Relaxed structures: GeBiSbTe4

A uniaxial stress strained GeBiSbTe4 along [1-100]. Positive strain is tensile. The atoms and the rest of the lattice relaxed, so that the only stress is the imposed one.

GeBiSbTe4 (R3m), unstable to distortion according to a learned potential, relaxed in rev-vdW-DF2 (Quantum ESPRESSO):
{"group": "R3m", "cell": {"a": 4.322, "c": 40.12}, "sites": [["Bi", "3a", 0, 0, 0.1414], ["Ge", "3a", 0, 0, 0.0002], ["Sb", "3a", 0, 0, 0.8628], ["Te", "3a", 0, 0, 0.2886], ["Te", "3a", 0, 0, 0.4298], ["Te", "3a", 0, 0, 0.5733], ["Te", "3a", 0, 0, 0.7039]]}

GeBiSbTe4 (R3m), -0.8% uniaxial strain along [1-100], relaxed in rev-vdW-DF2 (Quantum ESPRESSO):
{"group": "Cm", "cell": {"a": 7.426, "b": 4.331, "c": 13.65, "beta": 100.74}, "sites": [["Bi", "2a", 0.3586, 0.5, 0.5758], ["Ge", "2a", 0.5, 0.5, 0.9996], ["Sb", "2a", 0.1377, 0, 0.4116], ["Te", "2a", 0.0704, 0.5, 0.7106], ["Te", "2a", 0.2108, 0.5, 0.134], ["Te", "2a", 0.2956, 0, 0.8884], ["Te", "2a", 0.427, 0, 0.2801]]}

GeBiSbTe4 (R3m), +0.8% uniaxial strain along [1-100], relaxed in rev-vdW-DF2 (Quantum ESPRESSO):
{"group": "Cm", "cell": {"a": 7.546, "b": 4.311, "c": 13.559, "beta": 100.39}, "sites": [["Bi", "2a", 0.1411, 0, 0.4241], ["Ge", "2a", 0.0007, 0, 0.0006], ["Sb", "2a", 0.3636, 0.5, 0.5884], ["Te", "2a", 0.0735, 0.5, 0.7198], ["Te", "2a", 0.2033, 0.5, 0.1118], ["Te", "2a", 0.2875, 0, 0.8658], ["Te", "2a", 0.4303, 0, 0.2895]]}

GeBiSbTe4 (R3m), +1.6% uniaxial strain along [1-100], relaxed in rev-vdW-DF2 (Quantum ESPRESSO):
{"group": "Cm", "cell": {"a": 7.606, "b": 4.299, "c": 13.513, "beta": 100.19}, "sites": [["Bi", "2a", 0.1411, 0, 0.4241], ["Ge", "2a", 0.0017, 0, 0.0007], ["Sb", "2a", 0.3645, 0.5, 0.5883], ["Te", "2a", 0.0737, 0.5, 0.7196], ["Te", "2a", 0.2022, 0.5, 0.112], ["Te", "2a", 0.2857, 0, 0.8658], ["Te", "2a", 0.4312, 0, 0.2895]]}

GeBiSbTe4 (R3m), +1.6% uniaxial strain along [1-100], other dimensions held, relaxed in rev-vdW-DF2 (Quantum ESPRESSO):
{"group": "Cm", "cell": {"a": 7.605, "b": 4.322, "c": 13.614, "beta": 100.73}, "sites": [["Bi", "2a", 0.1404, 0, 0.4244], ["Ge", "2a", 0.0007, 0, 0.0008], ["Sb", "2a", 0.3631, 0.5, 0.5888], ["Te", "2a", 0.0738, 0.5, 0.7196], ["Te", "2a", 0.2047, 0.5, 0.111], ["Te", "2a", 0.2889, 0, 0.8646], ["Te", "2a", 0.4284, 0, 0.2908]]}
